Relaxed structures: FeNi6

The amount of Mn in FeNi6 was varied, by putting it in place of one Ni atom (site 1 of 3) in cells of 28 and 7 atoms. In each cell the atoms and the lattice relaxed.

FeNi6 (R-3m), spin-polarized, relaxed in PBE:
{"group": "R-3m", "cell": {"a": 2.494, "c": 42.889}, "sites": [["Fe", "3a", 0, 0, 0], ["Ni", "6c", 0, 0, 0.1431], ["Ni", "6c", 0, 0, 0.2855], ["Ni", "6c", 0, 0, 0.4291]]}

Mn substituting for Ni (site 1 of 3) in FeNi6 (R-3m), 4.17% Mn, spin-polarized, relaxed in PBE:
{"group": "R3m", "cell": {"a": 4.998, "c": 43.056}, "sites": [["Fe", "3a", 0, 0, 0.0004], ["Fe", "9b", 0.0039, 0.5019, 0.9989], ["Mn", "3a", 0, 0, 0.7159], ["Ni", "3a", 0, 0, 0.1439], ["Ni", "3a", 0, 0, 0.2849], ["Ni", "3a", 0, 0, 0.4292], ["Ni", "3a", 0, 0, 0.5708], ["Ni", "3a", 0, 0, 0.8568], ["Ni", "9b", 0.0002, 0.5001, 0.5707], ["Ni", "9b", 0.0006, 0.5003, 0.1432], ["Ni", "9b", 0.1668, 0.3336, 0.0481], ["Ni", "9b", 0.1669, 0.3339, 0.1904], ["Ni", "9b", 0.1671, 0.3342, 0.6185], ["Ni", "9b", 0.1678, 0.3355, 0.7629]]}

Mn substituting for Ni (site 1 of 3) in FeNi6 (R-3m), 16.7% Mn, spin-polarized, relaxed in PBE (doubtful):
7
Lattice="-2.4871 0 0 1.2436 -2.1539 0 1.2436 0.718 14.2742" pbc="T T T"
Ni 0 -1.436 2.034
Ni -1.244 -0.718 4.084
Ni 0 0 6.115
Ni 0 -1.436 8.142
Ni 1.244 -0.718 10.211
Mn 0 0 12.258
Fe 0 -1.436 14.253
